Relaxed structures: LaAuSb2

The amount of Y in LaAuSb2 was varied, by putting it in place of one La atom in cells of 32 and 16 atoms. In each cell the atoms and the lattice relaxed.

Y substituting for La in LaAuSb2 (P4/nmm), 12.5% Y, relaxed in LDA (VASP):
{"group": "I4mm", "cell": {"a": 8.774, "c": 20.419}, "sites": [["Au", "8d", 0, 0.245, 0.2506], ["Au", "8d", 0, 0.2509, 0.7511], ["La", "2a", 0, 0, 0.8752], ["La", "4b", 0, 0.5, 0.376], ["La", "8c", 0.2494, 0.2494, 0.6235], ["Sb", "2a", 0, 0, 0.1606], ["Sb", "2a", 0, 0, 0.665], ["Sb", "4b", 0, 0.5, 0.1648], ["Sb", "8c", 0.2477, 0.2477, 0.338], ["Sb", "8d", 0, 0.2467, 0.498], ["Sb", "8d", 0, 0.2488, 0.9995], ["Y", "2a", 0, 0, 0.3747]]}

Y substituting for La in LaAuSb2 (P4/nmm), 25% Y, relaxed in LDA (VASP):
{"group": "I4mm", "cell": {"a": 6.185, "c": 20.342}, "sites": [["Au", "8c", 0.2443, 0.2443, 0.2518], ["La", "2a", 0, 0, 0.8755], ["La", "4b", 0, 0.5, 0.1234], ["Sb", "2a", 0, 0, 0.1605], ["Sb", "2a", 0, 0, 0.6664], ["Sb", "4b", 0, 0.5, 0.3397], ["Sb", "8c", 0.2462, 0.2462, 0.4976], ["Y", "2a", 0, 0, 0.374]]}
